Monoclinic Ga3LuO6 from first principles

This crystal was modelled from Ga3AlO6 (Cm; itself made from Ga2O3 by substitution) by replacing Al by Lu.

We optimised the atoms and lattice with plane-wave PBEsol in VASP, keeping the symmetry. We then ran the hybrid HSE06@PBE (GPAW) and r2SCAN (GPAW) on the result. For comparison we relaxed it with the machine-learned potential MACE-MPA-0.

Computing times, on virtual CPUs of a shared server
Method | k-points | One run
PBEsol (VASP) | 9×5×9 | not given
r2SCAN (GPAW) | 9×5×9 | 19 min on 8 CPUs
HSE06@PBE (GPAW) | 5×3×5 | 12 min on 6 CPUs
MACE-MPA-0 | n/a | under 1 s on 1 CPU
One run is the wall time to compute the 10-atom cell from scratch, at fixed geometry with those k-points, plus any analysis of its bands, orbitals and charges, which differs between methods.

PBEsol (VASP): With the Lu_3 pseudopotential, Lu's bonds to O and F come out up to about 1% shorter than in all-electron runs with the same functional, and volumes up to 4% smaller.

The crystal is monoclinic, Cm (No. 8), with a = 12.625 Å, b = 3.170 Å, c = 5.958 Å, β = 102.9°. Its sites are O 2a (0.4928, 0, 0.261), 2a (0.5190, 0, 0.756), 2a (0.1663, 0, 0.551), 2a (0.8212, 0, 0.415), 2a (0.8362, 0, 0.909), 2a (0.1561, 0, 0.114); Lu 2a (0.3455, 0, 0.680); Ga 2a (0.6527, 0, 0.308), 2a (0.0980, 0, 0.800), 2a (0.9122, 0, 0.207). Lu has 6 O at 2.11 to 2.22 Å.

At 0 K, local-orbital PBE+D3 in the program CP2K finds no imaginary vibration at the zone centre.

Property | Method and value
Band gap (eV) | PBEsol gives 2.46, HSE06@PBE gives 4.39, r2SCAN gives 2.88
Formation energy (eV/atom) | PBEsol gives −2.390, MACE-MPA-0 gives −2.444
Volume per atom (Å³) | PBEsol gives 11.62, MACE-MPA-0 gives 12.04
Bulk modulus (GPa) | MACE-MPA-0 gives 134
Harmonic-mean electron mass (m_e) | PBEsol gives 0.271, r2SCAN gives 0.290
Harmonic-mean hole mass (m_e) | r2SCAN gives 1.26

In PBEsol the gap is direct; the valence edge is mainly O p; the conduction edge is mainly Ga s and O s. Local-orbital PBE+D3 in the program CP2K disagrees on the harmonic-mean hole mass, giving 0.94 m_e.